Relaxed structures: InGa3O6

In InGa3O6, a fraction x of the Ga atoms was replaced by Al. Every composition used one cell of 10 atoms with 3 of these sites, and the atoms and the lattice relaxed.

InAl2GaO6 (R3), relaxed in LDA (VASP):
{"group": "R3", "cell": {"a": 4.981, "c": 13.223}, "sites": [["Al", "3a", 0, 0, 0.1517], ["Al", "3a", 0, 0, 0.6475], ["Ga", "3a", 0, 0, 0.8576], ["In", "3a", 0, 0, 0.3691], ["O", "9b", 0.0108, 0.3686, 0.9103], ["O", "9b", 0.0192, 0.6152, 0.4144]]}
